Relaxed structures: Ta6CN2

Biaxial strain was applied to Ta6CN2 in the (001) plane. Positive strain is tensile. Indices refer to the conventional cell of the ordered crystal (C2/m). The atoms and the rest of the lattice relaxed, so that the only stress is the imposed one.

Ta6CN2 (C2/m), relaxed in PBEsol (Quantum ESPRESSO):
{"group": "C2/m", "cell": {"a": 11.057, "b": 3.089, "c": 7.211, "beta": 103.22}, "sites": [["C", "2c", 0, 0, 0.5], ["N", "4i", 0.1661, 0.5, 0.8325], ["Ta", "4i", 0.0291, 0.5, 0.3037], ["Ta", "4i", 0.1381, 0, 0.0279], ["Ta", "4i", 0.1954, 0, 0.638]]}

Ta6CN2 (C2/m), -2.4% biaxial strain in the (001) plane, relaxed in r2SCAN (VASP):
{"group": "C2/m", "cell": {"a": 10.885, "b": 3.026, "c": 7.428, "beta": 103.13}, "sites": [["C", "2c", 0, 0, 0.5], ["N", "4i", 0.1662, 0.5, 0.8326], ["Ta", "4i", 0.0312, 0.5, 0.3069], ["Ta", "4i", 0.1351, 0, 0.0264], ["Ta", "4i", 0.1979, 0, 0.6392]]}

Ta6CN2 (C2/m), -2.4% biaxial strain in the (001) plane, relaxed in PBEsol (Quantum ESPRESSO):
{"group": "C2/m", "cell": {"a": 10.792, "b": 3.015, "c": 7.376, "beta": 102.79}, "sites": [["C", "2c", 0, 0, 0.5], ["N", "4i", 0.1658, 0.5, 0.832], ["Ta", "4i", 0.0312, 0.5, 0.3069], ["Ta", "4i", 0.1361, 0, 0.0249], ["Ta", "4i", 0.1974, 0, 0.6405]]}

Ta6CN2 (C2/m), -1.2% biaxial strain in the (001) plane, relaxed in r2SCAN (VASP):
{"group": "C2/m", "cell": {"a": 11.019, "b": 3.063, "c": 7.342, "beta": 103.34}, "sites": [["C", "2c", 0, 0, 0.5], ["N", "4i", 0.1663, 0.5, 0.8331], ["Ta", "4i", 0.0305, 0.5, 0.3057], ["Ta", "4i", 0.1358, 0, 0.0274], ["Ta", "4i", 0.197, 0, 0.6385]]}

Ta6CN2 (C2/m), -1.2% biaxial strain in the (001) plane, relaxed in PBEsol (Quantum ESPRESSO):
{"group": "C2/m", "cell": {"a": 10.924, "b": 3.052, "c": 7.297, "beta": 103.01}, "sites": [["C", "2c", 0, 0, 0.5], ["N", "4i", 0.1659, 0.5, 0.8323], ["Ta", "4i", 0.0303, 0.5, 0.3055], ["Ta", "4i", 0.137, 0, 0.0262], ["Ta", "4i", 0.1965, 0, 0.6395]]}

Ta6CN2 (C2/m), +1.2% biaxial strain in the (001) plane, relaxed in r2SCAN (VASP):
{"group": "C2/m", "cell": {"a": 11.287, "b": 3.137, "c": 7.165, "beta": 103.72}, "sites": [["C", "2c", 0, 0, 0.5], ["N", "4i", 0.1666, 0.5, 0.8336], ["Ta", "4i", 0.0282, 0.5, 0.3015], ["Ta", "4i", 0.1382, 0, 0.0313], ["Ta", "4i", 0.1946, 0, 0.6349]]}

Ta6CN2 (C2/m), +1.2% biaxial strain in the (001) plane, relaxed in PBEsol (Quantum ESPRESSO):
{"group": "C2/m", "cell": {"a": 11.19, "b": 3.126, "c": 7.123, "beta": 103.34}, "sites": [["C", "2c", 0, 0, 0.5], ["N", "4i", 0.1662, 0.5, 0.8326], ["Ta", "4i", 0.0275, 0.5, 0.3012], ["Ta", "4i", 0.1397, 0, 0.0304], ["Ta", "4i", 0.194, 0, 0.6357]]}

Ta6CN2 (C2/m), +2.4% biaxial strain in the (001) plane, relaxed in r2SCAN (VASP):
{"group": "C2/m", "cell": {"a": 11.421, "b": 3.174, "c": 7.077, "beta": 103.92}, "sites": [["C", "2c", 0, 0, 0.5], ["N", "4i", 0.1668, 0.5, 0.8338], ["Ta", "4i", 0.0268, 0.5, 0.2991], ["Ta", "4i", 0.1396, 0, 0.0335], ["Ta", "4i", 0.1934, 0, 0.6327]]}

Ta6CN2 (C2/m), +2.4% biaxial strain in the (001) plane, relaxed in PBEsol (Quantum ESPRESSO):
{"group": "C2/m", "cell": {"a": 11.323, "b": 3.163, "c": 7.036, "beta": 103.47}, "sites": [["C", "2c", 0, 0, 0.5], ["N", "4i", 0.1663, 0.5, 0.8327], ["Ta", "4i", 0.0262, 0.5, 0.2988], ["Ta", "4i", 0.1411, 0, 0.0326], ["Ta", "4i", 0.1927, 0, 0.6335]]}

Ta6CN2 (C2/m), +2.4% biaxial strain in the (001) plane, other dimensions held, relaxed in r2SCAN (VASP):
{"group": "C2/m", "cell": {"a": 11.421, "b": 3.174, "c": 7.261, "beta": 103.88}, "sites": [["C", "2c", 0, 0, 0.5], ["N", "4i", 0.1666, 0.5, 0.8336], ["Ta", "4i", 0.0273, 0.5, 0.3021], ["Ta", "4i", 0.1389, 0, 0.0309], ["Ta", "4i", 0.1939, 0, 0.6352]]}

Ta6CN2 (C2/m), +2.4% biaxial strain in the (001) plane, other dimensions held, relaxed in PBEsol (Quantum ESPRESSO):
{"group": "C2/m", "cell": {"a": 11.323, "b": 3.163, "c": 7.22, "beta": 103.52}, "sites": [["C", "2c", 0, 0, 0.5], ["N", "4i", 0.1662, 0.5, 0.8325], ["Ta", "4i", 0.0269, 0.5, 0.3022], ["Ta", "4i", 0.1403, 0, 0.0296], ["Ta", "4i", 0.1933, 0, 0.6365]]}
